Relaxed structures: WIr

Biaxial strain was applied to WIr in the (001) plane. Positive strain is tensile. The atoms and the rest of the lattice relaxed, so that the only stress is the imposed one.

WIr (Pmma), relaxed in LDA (VASP):
{"group": "Pmma", "cell": {"a": 4.429, "b": 2.749, "c": 4.797}, "sites": [["Ir", "2f", 0.25, 0.5, 0.3236], ["W", "2e", 0.25, 0, 0.8276]]}

WIr (Pmma), relaxed in TM (VASP):
{"group": "Pmma", "cell": {"a": 4.456, "b": 2.763, "c": 4.816}, "sites": [["Ir", "2f", 0.25, 0.5, 0.3238], ["W", "2e", 0.25, 0, 0.827]]}

WIr (Pmma), -0.8% biaxial strain in the (001) plane, relaxed in r2SCAN (our DFT code):
{"group": "Pmma", "cell": {"a": 4.421, "b": 2.744, "c": 4.853}, "sites": [["Ir", "2f", 0.25, 0.5, 0.3235], ["W", "2e", 0.25, 0, 0.8284]]}

WIr (Pmma), -0.8% biaxial strain in the (001) plane, relaxed in PBEsol (our DFT code):
{"group": "Pmma", "cell": {"a": 4.406, "b": 2.734, "c": 4.834}, "sites": [["Ir", "2f", 0.25, 0.5, 0.3242], ["W", "2e", 0.25, 0, 0.8283]]}

WIr (Pmma), -0.8% biaxial strain in the (001) plane, relaxed in LDA (VASP):
{"group": "Pmma", "cell": {"a": 4.393, "b": 2.727, "c": 4.824}, "sites": [["Ir", "2f", 0.25, 0.5, 0.3244], ["W", "2e", 0.25, 0, 0.8287]]}

WIr (Pmma), -0.8% biaxial strain in the (001) plane, relaxed in TM (VASP):
{"group": "Pmma", "cell": {"a": 4.42, "b": 2.741, "c": 4.842}, "sites": [["Ir", "2f", 0.25, 0.5, 0.3246], ["W", "2e", 0.25, 0, 0.8281]]}

WIr (Pmma), -0.8% biaxial strain in the (001) plane, relaxed in r2SCAN+SOC (our DFT code):
{"group": "Pmma", "cell": {"a": 4.418, "b": 2.744, "c": 4.853}, "sites": [["Ir", "2f", 0.25, 0.5, 0.3234], ["W", "2e", 0.25, 0, 0.8285]]}

WIr (Pmma), -0.8% biaxial strain in the (001) plane, relaxed in HSE06 (our DFT code):
{"group": "Pmma", "cell": {"a": 4.407, "b": 2.735, "c": 4.828}, "sites": [["Ir", "2f", 0.25, 0.5, 0.3225], ["W", "2e", 0.25, 0, 0.8277]]}

WIr (Pmma), +0.8% biaxial strain in the (001) plane, relaxed in r2SCAN (our DFT code):
{"group": "Pmma", "cell": {"a": 4.493, "b": 2.788, "c": 4.802}, "sites": [["Ir", "2f", 0.25, 0.5, 0.3222], ["W", "2e", 0.25, 0, 0.8264]]}

WIr (Pmma), +0.8% biaxial strain in the (001) plane, relaxed in PBEsol (our DFT code):
{"group": "Pmma", "cell": {"a": 4.477, "b": 2.778, "c": 4.783}, "sites": [["Ir", "2f", 0.25, 0.5, 0.3228], ["W", "2e", 0.25, 0, 0.8264]]}

WIr (Pmma), +0.8% biaxial strain in the (001) plane, relaxed in LDA (VASP):
{"group": "Pmma", "cell": {"a": 4.464, "b": 2.771, "c": 4.772}, "sites": [["Ir", "2f", 0.25, 0.5, 0.3229], ["W", "2e", 0.25, 0, 0.8266]]}

WIr (Pmma), +0.8% biaxial strain in the (001) plane, relaxed in TM (VASP):
{"group": "Pmma", "cell": {"a": 4.491, "b": 2.785, "c": 4.793}, "sites": [["Ir", "2f", 0.25, 0.5, 0.3232], ["W", "2e", 0.25, 0, 0.8262]]}

WIr (Pmma), +0.8% biaxial strain in the (001) plane, relaxed in r2SCAN+SOC (our DFT code):
{"group": "Pmma", "cell": {"a": 4.489, "b": 2.789, "c": 4.804}, "sites": [["Ir", "2f", 0.25, 0.5, 0.3224], ["W", "2e", 0.25, 0, 0.8268]]}

WIr (Pmma), +0.8% biaxial strain in the (001) plane, relaxed in HSE06 (our DFT code):
{"group": "Pmma", "cell": {"a": 4.478, "b": 2.78, "c": 4.783}, "sites": [["Ir", "2f", 0.25, 0.5, 0.3221], ["W", "2e", 0.25, 0, 0.8264]]}

WIr (Pmma), +1.6% biaxial strain in the (001) plane, relaxed in r2SCAN (our DFT code):
{"group": "Pmma", "cell": {"a": 4.528, "b": 2.81, "c": 4.779}, "sites": [["Ir", "2f", 0.25, 0.5, 0.322], ["W", "2e", 0.25, 0, 0.8257]]}

WIr (Pmma), +1.6% biaxial strain in the (001) plane, relaxed in PBEsol (our DFT code):
{"group": "Pmma", "cell": {"a": 4.513, "b": 2.8, "c": 4.761}, "sites": [["Ir", "2f", 0.25, 0.5, 0.3225], ["W", "2e", 0.25, 0, 0.8257]]}

WIr (Pmma), +1.6% biaxial strain in the (001) plane, relaxed in LDA (VASP):
{"group": "Pmma", "cell": {"a": 4.5, "b": 2.792, "c": 4.748}, "sites": [["Ir", "2f", 0.25, 0.5, 0.3225], ["W", "2e", 0.25, 0, 0.8258]]}

WIr (Pmma), +1.6% biaxial strain in the (001) plane, relaxed in TM (VASP):
{"group": "Pmma", "cell": {"a": 4.527, "b": 2.807, "c": 4.77}, "sites": [["Ir", "2f", 0.25, 0.5, 0.3229], ["W", "2e", 0.25, 0, 0.8255]]}

WIr (Pmma), +1.6% biaxial strain in the (001) plane, relaxed in r2SCAN+SOC (our DFT code):
{"group": "Pmma", "cell": {"a": 4.525, "b": 2.811, "c": 4.781}, "sites": [["Ir", "2f", 0.25, 0.5, 0.3221], ["W", "2e", 0.25, 0, 0.8262]]}

WIr (Pmma), +1.6% biaxial strain in the (001) plane, relaxed in HSE06 (our DFT code):
{"group": "Pmma", "cell": {"a": 4.514, "b": 2.802, "c": 4.762}, "sites": [["Ir", "2f", 0.25, 0.5, 0.322], ["W", "2e", 0.25, 0, 0.8258]]}

WIr (Pmma), +1.6% biaxial strain in the (001) plane, other dimensions held, relaxed in r2SCAN (our DFT code):
{"group": "Pmma", "cell": {"a": 4.528, "b": 2.81, "c": 4.826}, "sites": [["Ir", "2f", 0.25, 0.5, 0.3217], ["W", "2e", 0.25, 0, 0.8263]]}

WIr (Pmma), +1.6% biaxial strain in the (001) plane, other dimensions held, relaxed in PBEsol (our DFT code):
{"group": "Pmma", "cell": {"a": 4.513, "b": 2.8, "c": 4.807}, "sites": [["Ir", "2f", 0.25, 0.5, 0.3223], ["W", "2e", 0.25, 0, 0.8262]]}

WIr (Pmma), +1.6% biaxial strain in the (001) plane, other dimensions held, relaxed in LDA (VASP):
{"group": "Pmma", "cell": {"a": 4.5, "b": 2.792, "c": 4.797}, "sites": [["Ir", "2f", 0.25, 0.5, 0.3223], ["W", "2e", 0.25, 0, 0.8264]]}

WIr (Pmma), +1.6% biaxial strain in the (001) plane, other dimensions held, relaxed in TM (VASP):
{"group": "Pmma", "cell": {"a": 4.527, "b": 2.807, "c": 4.816}, "sites": [["Ir", "2f", 0.25, 0.5, 0.3227], ["W", "2e", 0.25, 0, 0.826]]}

WIr (Pmma), +1.6% biaxial strain in the (001) plane, other dimensions held, relaxed in r2SCAN+SOC (our DFT code):
{"group": "Pmma", "cell": {"a": 4.525, "b": 2.811, "c": 4.828}, "sites": [["Ir", "2f", 0.25, 0.5, 0.3219], ["W", "2e", 0.25, 0, 0.8267]]}

WIr (Pmma), +1.6% biaxial strain in the (001) plane, other dimensions held, relaxed in HSE06 (our DFT code):
{"group": "Pmma", "cell": {"a": 4.514, "b": 2.802, "c": 4.805}, "sites": [["Ir", "2f", 0.25, 0.5, 0.3217], ["W", "2e", 0.25, 0, 0.8263]]}
